Relaxed structures: W3MoSe5Te3

In W3MoSe5Te3, every Mo atom was replaced by Ti, Sn, Hf or Ta. Each began in the structure of W3MoSe5Te3, and the atoms and the lattice relaxed within its symmetry.

W3TaSe5Te3 (Pm), relaxed in PBE+D3(BJ) (VASP):
{"group": "Pm", "cell": {"a": 5.886, "b": 3.398, "c": 13.04, "beta": 90.12}, "sites": [["Se", "1a", 0.3314, 0, 0.1192], ["Se", "1a", 0.6707, 0, 0.625], ["Se", "1a", 0.6709, 0, 0.8771], ["Se", "1b", 0.1633, 0.5, 0.6225], ["Se", "1b", 0.1656, 0.5, 0.8802], ["Ta", "1a", 0.3303, 0, 0.7512], ["Te", "1a", 0.3322, 0, 0.3918], ["Te", "1b", 0.8327, 0.5, 0.1037], ["Te", "1b", 0.8341, 0.5, 0.3871], ["W", "1a", 0.6591, 0, 0.2455], ["W", "1b", 0.1725, 0.5, 0.2453], ["W", "1b", 0.8372, 0.5, 0.7514]]}
